Relaxed structures: Pt2SSe2Te

Sheets with different numbers of (010) layers were taken from layered Pt2SSe2Te, stacked as in the bulk. Indices refer to the conventional cell of the ordered crystal (P21). Each sheet stands free in vacuum, and its atoms and in-plane lattice relaxed.

A sheet of Pt2SSe2Te (P21), 1 layer, relaxed in r2SCAN+rVV10:
6
Lattice="5.8448 -0.011 0 -0.0997 5.6463 0 0 0 14.8632" pbc="T T F"
Te 0.144 2.343 6.563
Se 3.077 3.987 6.831
Pt 2.432 1.724 7.507
Pt 5.317 4.632 7.501
S 1.625 5.247 8.117
Se 4.639 1.14 8.392

A sheet of Pt2SSe2Te (P21), 1 layer, relaxed in rVV10:
6
Lattice="5.9557 -0.0169 0 -0.1071 5.7544 0 0 0 14.8632" pbc="T T F"
Te 0.144 2.389 6.542
Se 3.133 4.057 6.812
Pt 2.476 1.752 7.507
Pt 5.416 4.718 7.502
S 1.648 5.349 8.134
Se 4.724 1.157 8.413

A sheet of Pt2SSe2Te (P21), 2 layers, relaxed in r2SCAN+rVV10:
12
Lattice="5.8563 0.0027 0 -0.0866 5.6509 0 0 0 19.1334" pbc="T T F"
Te 5.752 2.637 6.477
Se 2.824 4.275 6.811
Pt 2.161 2.015 7.479
Pt 5.07 4.916 7.482
S 1.369 5.537 8.094
Se 4.385 1.436 8.312
Te 0.043 3.031 10.85
Se 2.931 1.38 11.189
Pt 0.69 0.722 11.81
Pt 3.6 3.646 11.802
S 4.403 0.107 12.429
Se 1.39 4.22 12.709

A sheet of Pt2SSe2Te (P21), 2 layers, relaxed in rVV10:
12
Lattice="5.9688 -0.0035 0 -0.0943 5.7549 0 0 0 19.1334" pbc="T T F"
Te 5.838 2.68 6.433
Se 2.853 4.35 6.78
Pt 2.175 2.046 7.468
Pt 5.142 5.001 7.473
S 1.365 5.638 8.105
Se 4.444 1.458 8.322
Te 0.062 3.089 10.832
Se 3.007 1.404 11.187
Pt 0.722 0.733 11.821
Pt 3.69 3.714 11.817
S 4.514 0.102 12.462
Se 1.435 4.293 12.741

A sheet of Pt2SSe2Te (P21), 3 layers, relaxed in r2SCAN+rVV10:
18
Lattice="5.8646 0.0045 0 -0.0849 5.6636 0 0 0 23.4035" pbc="T T F"
Te -0.015 2.503 6.463
Se 2.922 4.147 6.789
Pt 2.255 1.883 7.452
Pt 5.169 4.792 7.459
S 1.465 5.418 8.064
Se 4.478 1.3 8.283
Te -0.025 3.115 10.791
Se 2.875 1.473 11.158
Pt 0.633 0.823 11.797
Pt 3.557 3.737 11.767
S 4.346 0.192 12.402
Se 1.337 4.318 12.63
Te 0.111 2.403 15.158
Se 3.084 4.048 15.474
Pt 2.413 1.783 16.091
Pt 5.322 4.715 16.107
S 1.609 5.331 16.713
Se 4.621 1.203 16.996

A sheet of Pt2SSe2Te (P21), 3 layers, relaxed in rVV10:
18
Lattice="5.9778 -0.0008 0 -0.0918 5.7652 0 0 0 23.4035" pbc="T T F"
Te -0.034 2.557 6.405
Se 2.958 4.226 6.743
Pt 2.276 1.92 7.425
Pt 5.249 4.881 7.437
S 1.468 5.523 8.06
Se 4.543 1.329 8.279
Te 0.025 3.149 10.753
Se 2.984 1.473 11.145
Pt 0.696 0.813 11.8
Pt 3.681 3.781 11.769
S 4.49 0.166 12.43
Se 1.415 4.366 12.65
Te 0.074 2.459 15.153
Se 3.104 4.134 15.487
Pt 2.418 1.824 16.119
Pt 5.388 4.812 16.133
S 1.593 5.443 16.764
Se 4.671 1.24 17.044

A sheet of Pt2SSe2Te (P21), 4 layers, relaxed in r2SCAN+rVV10:
24
Lattice="5.8659 0.0054 0 -0.0841 5.6646 0 0 0 27.6737" pbc="T T F"
Te 5.813 2.564 6.414
Se 2.885 4.201 6.74
Pt 2.217 1.938 7.402
Pt 5.132 4.848 7.409
S 1.426 5.474 8.014
Se 4.44 1.355 8.234
Te -0.044 3.14 10.754
Se 2.857 1.497 11.122
Pt 3.539 3.762 11.732
Pt 0.614 0.847 11.759
S 4.328 0.216 12.366
Se 1.319 4.343 12.594
Te 0.066 2.431 15.102
Se 3.033 4.077 15.457
Pt 2.351 1.814 16.071
Pt 5.273 4.73 16.103
S 1.562 5.359 16.703
Se 4.569 1.232 16.938
Te 5.748 3.212 19.48
Se 2.776 1.568 19.791
Pt 0.538 0.9 20.426
Pt 3.447 3.833 20.411
S 4.252 0.285 21.032
Se 1.239 4.413 21.315

A sheet of Pt2SSe2Te (P21), 4 layers, relaxed in rVV10:
24
Lattice="5.9787 0.0007 0 -0.0904 5.7644 0 0 0 27.6737" pbc="T T F"
Te 5.909 2.596 6.346
Se 2.924 4.265 6.684
Pt 2.242 1.959 7.366
Pt 5.215 4.921 7.377
S 1.433 5.561 8.001
Se 4.509 1.37 8.221
Te -0.001 3.179 10.704
Se 2.957 1.502 11.097
Pt 3.655 3.811 11.723
Pt 0.669 0.843 11.753
S 4.463 0.196 12.384
Se 1.389 4.396 12.604
Te 0.006 2.51 15.075
Se 3.029 4.187 15.458
Pt 2.33 1.879 16.085
Pt 5.315 4.847 16.12
S 1.523 5.492 16.746
Se 4.594 1.295 16.972
Te 5.884 3.255 19.481
Se 2.854 1.58 19.809
Pt 3.54 3.89 20.445
Pt 0.571 0.901 20.459
S 4.365 0.272 21.089
Se 1.288 4.473 21.37
